Computed properties of Co3NiIn12 (Amm2)

This crystal was built from CoIn3 (P42/mnm) by replacing 25% of the Co by Ni in an ordered pattern.

We optimised the atoms and lattice with plane-wave r2SCAN in VASP, keeping the symmetry. For comparison we relaxed it with PBEsol (VASP) and the machine-learned potential PET-OMat-S.

Computing times, on virtual CPUs of a shared Intel Xeon server
Method | k-points | One run
r2SCAN (VASP) | 5×5×4 | 4.1 min on 16 CPUs
PBEsol (VASP) | 5×5×4 | 2.4 min on 8 CPUs
PET-OMat-S | n/a | under 1 s on 1 CPU
One run is the wall time to compute the 16-atom cell from scratch, at fixed geometry with those k-points, plus any analysis of its bands, orbitals and charges, which differs between methods.

The properties listed below are for a state with no moment on Co or Ni. The density of states is a broadened average over interpolated bands, and can be 20% or more from the value at the Fermi level itself. A review of the runs doubts the density of states, as the average over energy may be far from the value at the Fermi level itself, and can even change the other way.

Property | r2SCAN | PBEsol | PET-OMat-S
Formation energy (eV/atom) | −0.042 | −0.073 | −0.035
Volume per atom (Å³) | 20.65 | 20.17 | 21.31
Bulk modulus (GPa) | n/a | n/a | 66
Density of states within 0.4 eV of E_F (states/eV per atom) | 0.43 | 0.45 | n/a

It has no band gap in r2SCAN, and the states at the Fermi level are mainly Co d and In p.

At 0 K, PET-OMat-S finds no imaginary vibration in a supercell of 64 atoms.

data_Co3NiIn12
_symmetry_space_group_name_H-M 'Amm2'
_symmetry_Int_Tables_number 38
_cell_length_a 7.134
_cell_length_b 9.638
_cell_length_c 9.614
_cell_angle_alpha 90
_cell_angle_beta 90
_cell_angle_gamma 90
loop_
_atom_site_label
_atom_site_fract_x
_atom_site_fract_y
_atom_site_fract_z
Ni1 0 0 0.1547
Co1 0 0 0.8497
Co2 0.5 0.3472 0.0014
In1 0 0.2529 0.2461
In2 0.5 0.2423 0.2473
In3 0.2554 0 0.3497
In4 0.2617 0 0.658
In5 0.2424 0.3451 0.4977